Relaxed structures: SnSiO4

Biaxial strain was applied to SnSiO4 in the (001) plane. Positive strain is tensile. Indices refer to the conventional cell of the ordered crystal (Pc). The atoms and the rest of the lattice relaxed, so that the only stress is the imposed one.

SnSiO4 (Pc), relaxed in r2SCAN (VASP):
{"group": "Pc", "cell": {"a": 5.52, "b": 8.013, "c": 4.254, "beta": 90.93}, "sites": [["O", "2a", 0.2735, 0.1622, 0.497], ["O", "2a", 0.4701, 0.4019, 0.0022], ["O", "2a", 0.827, 0.2728, 0.5184], ["O", "2a", 0.9422, 0.0714, 0.0557], ["Si", "2a", 0.9932, 0.1166, 0.4212], ["Sn", "2a", 0.494, 0.3475, 0.5056]]}

SnSiO4 (Pc), relaxed in TPSS (VASP):
{"group": "Pc", "cell": {"a": 5.603, "b": 8.118, "c": 4.276, "beta": 90.65}, "sites": [["O", "2a", 0.2695, 0.1678, 0.5003], ["O", "2a", 0.472, 0.4031, 0.9996], ["O", "2a", 0.8216, 0.2692, 0.5183], ["O", "2a", 0.9487, 0.0709, 0.0568], ["Si", "2a", 0.9938, 0.117, 0.424], ["Sn", "2a", 0.4944, 0.348, 0.501]]}

SnSiO4 (Pc), relaxed in PBEsol (SIESTA):
{"group": "Pc", "cell": {"a": 5.272, "b": 8.065, "c": 4.275, "beta": 90.85}, "sites": [["O", "2a", 0.2954, 0.1403, 0.494], ["O", "2a", 0.4536, 0.402, 0.0015], ["O", "2a", 0.8501, 0.2855, 0.5219], ["O", "2a", 0.9218, 0.0727, 0.0559], ["Si", "2a", 0.9914, 0.1139, 0.422], ["Sn", "2a", 0.4878, 0.3469, 0.5047]]}

SnSiO4 (Pc), -2% biaxial strain in the (001) plane, relaxed in r2SCAN (VASP):
{"group": "Pc", "cell": {"a": 5.405, "b": 7.852, "c": 4.289, "beta": 91.42}, "sites": [["O", "2a", 0.2824, 0.1509, 0.4916], ["O", "2a", 0.4645, 0.3987, 0.0042], ["O", "2a", 0.8384, 0.2816, 0.5186], ["O", "2a", 0.9296, 0.0728, 0.0556], ["Si", "2a", 0.9921, 0.1159, 0.4172], ["Sn", "2a", 0.4931, 0.3471, 0.5129]]}

SnSiO4 (Pc), -2% biaxial strain in the (001) plane, relaxed in LDA (VASP):
{"group": "Pc", "cell": {"a": 5.35, "b": 7.854, "c": 4.21, "beta": 91.03}, "sites": [["O", "2a", 0.2858, 0.148, 0.4951], ["O", "2a", 0.4612, 0.3995, 0.0072], ["O", "2a", 0.8404, 0.2843, 0.5202], ["O", "2a", 0.9291, 0.0756, 0.0469], ["Si", "2a", 0.9919, 0.1165, 0.4177], ["Sn", "2a", 0.4917, 0.3466, 0.513]]}

SnSiO4 (Pc), -2% biaxial strain in the (001) plane, relaxed in TPSS (VASP):
{"group": "Pc", "cell": {"a": 5.49, "b": 7.956, "c": 4.31, "beta": 91.03}, "sites": [["O", "2a", 0.2785, 0.1562, 0.4957], ["O", "2a", 0.4661, 0.4, 0.0015], ["O", "2a", 0.833, 0.2784, 0.519], ["O", "2a", 0.9363, 0.0725, 0.0573], ["Si", "2a", 0.9927, 0.1164, 0.4206], ["Sn", "2a", 0.4935, 0.3477, 0.5059]]}

SnSiO4 (Pc), -2% biaxial strain in the (001) plane, relaxed in PBEsol (SIESTA):
{"group": "Pc", "cell": {"a": 5.168, "b": 7.902, "c": 4.317, "beta": 91.27}, "sites": [["O", "2a", 0.3024, 0.1323, 0.4882], ["O", "2a", 0.4494, 0.3986, 0.0045], ["O", "2a", 0.8591, 0.291, 0.5215], ["O", "2a", 0.9117, 0.0742, 0.0557], ["Si", "2a", 0.9908, 0.1129, 0.4171], ["Sn", "2a", 0.4867, 0.3469, 0.5129]]}

SnSiO4 (Pc), -1% biaxial strain in the (001) plane, relaxed in r2SCAN (VASP):
{"group": "Pc", "cell": {"a": 5.46, "b": 7.933, "c": 4.271, "beta": 91.16}, "sites": [["O", "2a", 0.2782, 0.1563, 0.4944], ["O", "2a", 0.4671, 0.4003, 0.0032], ["O", "2a", 0.8329, 0.2775, 0.5185], ["O", "2a", 0.9358, 0.0721, 0.0558], ["Si", "2a", 0.9926, 0.1163, 0.4193], ["Sn", "2a", 0.4935, 0.3474, 0.5088]]}

SnSiO4 (Pc), -1% biaxial strain in the (001) plane, relaxed in LDA (VASP):
{"group": "Pc", "cell": {"a": 5.404, "b": 7.934, "c": 4.194, "beta": 90.82}, "sites": [["O", "2a", 0.2818, 0.1531, 0.4975], ["O", "2a", 0.4638, 0.401, 0.0057], ["O", "2a", 0.835, 0.2803, 0.5202], ["O", "2a", 0.935, 0.0748, 0.0472], ["Si", "2a", 0.9925, 0.1167, 0.4199], ["Sn", "2a", 0.4921, 0.3468, 0.5094]]}

SnSiO4 (Pc), -1% biaxial strain in the (001) plane, relaxed in TPSS (VASP):
{"group": "Pc", "cell": {"a": 5.546, "b": 8.037, "c": 4.293, "beta": 90.84}, "sites": [["O", "2a", 0.2742, 0.1618, 0.4981], ["O", "2a", 0.4689, 0.4016, 0.0005], ["O", "2a", 0.8275, 0.2741, 0.5186], ["O", "2a", 0.9423, 0.0717, 0.0571], ["Si", "2a", 0.9932, 0.1167, 0.4224], ["Sn", "2a", 0.494, 0.3478, 0.5032]]}

SnSiO4 (Pc), -1% biaxial strain in the (001) plane, relaxed in PBEsol (SIESTA):
{"group": "Pc", "cell": {"a": 5.221, "b": 7.983, "c": 4.295, "beta": 91.05}, "sites": [["O", "2a", 0.2989, 0.1363, 0.4914], ["O", "2a", 0.4514, 0.4003, 0.0028], ["O", "2a", 0.8546, 0.2883, 0.5218], ["O", "2a", 0.9167, 0.0734, 0.056], ["Si", "2a", 0.9911, 0.1134, 0.4198], ["Sn", "2a", 0.4873, 0.3469, 0.5081]]}

SnSiO4 (Pc), +1% biaxial strain in the (001) plane, relaxed in r2SCAN (VASP):
{"group": "Pc", "cell": {"a": 5.57, "b": 8.093, "c": 4.238, "beta": 90.75}, "sites": [["O", "2a", 0.2693, 0.1677, 0.4992], ["O", "2a", 0.4728, 0.4034, 0.0013], ["O", "2a", 0.8214, 0.2682, 0.5179], ["O", "2a", 0.9483, 0.0706, 0.0554], ["Si", "2a", 0.9938, 0.1168, 0.4228], ["Sn", "2a", 0.4943, 0.3476, 0.5034]]}

SnSiO4 (Pc), +1% biaxial strain in the (001) plane, relaxed in LDA (VASP):
{"group": "Pc", "cell": {"a": 5.514, "b": 8.094, "c": 4.158, "beta": 90.46}, "sites": [["O", "2a", 0.2733, 0.1641, 0.5017], ["O", "2a", 0.4693, 0.4041, 0.0034], ["O", "2a", 0.8238, 0.2714, 0.5197], ["O", "2a", 0.9471, 0.0733, 0.0464], ["Si", "2a", 0.9935, 0.1173, 0.424], ["Sn", "2a", 0.493, 0.3471, 0.5049]]}

SnSiO4 (Pc), +1% biaxial strain in the (001) plane, relaxed in TPSS (VASP):
{"group": "Pc", "cell": {"a": 5.658, "b": 8.2, "c": 4.258, "beta": 90.51}, "sites": [["O", "2a", 0.2646, 0.1741, 0.5022], ["O", "2a", 0.4754, 0.4047, 0.9988], ["O", "2a", 0.8155, 0.264, 0.5179], ["O", "2a", 0.9552, 0.0701, 0.0562], ["Si", "2a", 0.9944, 0.1173, 0.4256], ["Sn", "2a", 0.4949, 0.348, 0.4993]]}

SnSiO4 (Pc), +1% biaxial strain in the (001) plane, relaxed in PBEsol (SIESTA):
{"group": "Pc", "cell": {"a": 5.326, "b": 8.144, "c": 4.255, "beta": 90.71}, "sites": [["O", "2a", 0.2916, 0.1446, 0.4964], ["O", "2a", 0.456, 0.4036, 0.0003], ["O", "2a", 0.8452, 0.2824, 0.5218], ["O", "2a", 0.927, 0.072, 0.0554], ["Si", "2a", 0.9917, 0.1143, 0.4239], ["Sn", "2a", 0.4884, 0.3469, 0.5022]]}

SnSiO4 (Pc), +2% biaxial strain in the (001) plane, relaxed in r2SCAN (VASP):
{"group": "Pc", "cell": {"a": 5.625, "b": 8.173, "c": 4.222, "beta": 90.59}, "sites": [["O", "2a", 0.2642, 0.1742, 0.5015], ["O", "2a", 0.4762, 0.4048, 0.0007], ["O", "2a", 0.8151, 0.2627, 0.5175], ["O", "2a", 0.9551, 0.0699, 0.055], ["Si", "2a", 0.9945, 0.1171, 0.4243], ["Sn", "2a", 0.4949, 0.3478, 0.501]]}

SnSiO4 (Pc), +2% biaxial strain in the (001) plane, relaxed in LDA (VASP):
{"group": "Pc", "cell": {"a": 5.568, "b": 8.175, "c": 4.14, "beta": 90.34}, "sites": [["O", "2a", 0.2686, 0.1701, 0.5036], ["O", "2a", 0.4725, 0.4055, 0.0021], ["O", "2a", 0.8178, 0.2663, 0.5192], ["O", "2a", 0.9534, 0.0725, 0.0459], ["Si", "2a", 0.9941, 0.1174, 0.4258], ["Sn", "2a", 0.4935, 0.3472, 0.5035]]}

SnSiO4 (Pc), +2% biaxial strain in the (001) plane, relaxed in TPSS (VASP):
{"group": "Pc", "cell": {"a": 5.714, "b": 8.281, "c": 4.239, "beta": 90.38}, "sites": [["O", "2a", 0.2592, 0.181, 0.5043], ["O", "2a", 0.4789, 0.4061, 0.998], ["O", "2a", 0.809, 0.2581, 0.5172], ["O", "2a", 0.9623, 0.0694, 0.0555], ["Si", "2a", 0.9951, 0.1176, 0.4271], ["Sn", "2a", 0.4955, 0.348, 0.4979]]}

SnSiO4 (Pc), +2% biaxial strain in the (001) plane, relaxed in PBEsol (SIESTA):
{"group": "Pc", "cell": {"a": 5.379, "b": 8.225, "c": 4.237, "beta": 90.56}, "sites": [["O", "2a", 0.2879, 0.1489, 0.4986], ["O", "2a", 0.4586, 0.4051, 0.999], ["O", "2a", 0.8405, 0.2792, 0.5215], ["O", "2a", 0.9322, 0.0713, 0.0549], ["Si", "2a", 0.992, 0.1147, 0.4256], ["Sn", "2a", 0.4889, 0.3469, 0.5005]]}

SnSiO4 (Pc), +2% biaxial strain in the (001) plane, other dimensions held, relaxed in r2SCAN (VASP):
{"group": "Pc", "cell": {"a": 5.625, "b": 8.173, "c": 4.253, "beta": 90.94}, "sites": [["O", "2a", 0.2641, 0.1748, 0.5011], ["O", "2a", 0.4769, 0.4048, 0.9997], ["O", "2a", 0.8147, 0.2621, 0.5165], ["O", "2a", 0.955, 0.0691, 0.0575], ["Si", "2a", 0.9943, 0.1168, 0.424], ["Sn", "2a", 0.495, 0.3483, 0.5011]]}

SnSiO4 (Pc), +2% biaxial strain in the (001) plane, other dimensions held, relaxed in LDA (VASP):
{"group": "Pc", "cell": {"a": 5.568, "b": 8.175, "c": 4.176, "beta": 90.64}, "sites": [["O", "2a", 0.2681, 0.1711, 0.5036], ["O", "2a", 0.4736, 0.4054, 0.0014], ["O", "2a", 0.817, 0.2653, 0.5188], ["O", "2a", 0.9536, 0.0717, 0.0488], ["Si", "2a", 0.994, 0.1172, 0.4251], ["Sn", "2a", 0.4936, 0.3479, 0.5024]]}

SnSiO4 (Pc), +2% biaxial strain in the (001) plane, other dimensions held, relaxed in TPSS (VASP):
{"group": "Pc", "cell": {"a": 5.714, "b": 8.281, "c": 4.276, "beta": 90.6}, "sites": [["O", "2a", 0.2587, 0.1821, 0.5041], ["O", "2a", 0.4798, 0.406, 0.9972], ["O", "2a", 0.8082, 0.2572, 0.5161], ["O", "2a", 0.9627, 0.0685, 0.0587], ["Si", "2a", 0.9951, 0.1174, 0.4267], ["Sn", "2a", 0.4956, 0.3487, 0.4972]]}

SnSiO4 (Pc), +2% biaxial strain in the (001) plane, other dimensions held, relaxed in PBEsol (SIESTA):
{"group": "Pc", "cell": {"a": 5.379, "b": 8.225, "c": 4.276, "beta": 90.85}, "sites": [["O", "2a", 0.2878, 0.1495, 0.4982], ["O", "2a", 0.4597, 0.405, 0.9982], ["O", "2a", 0.84, 0.2785, 0.5211], ["O", "2a", 0.9319, 0.0704, 0.0579], ["Si", "2a", 0.9918, 0.1143, 0.4253], ["Sn", "2a", 0.4888, 0.3475, 0.4992]]}
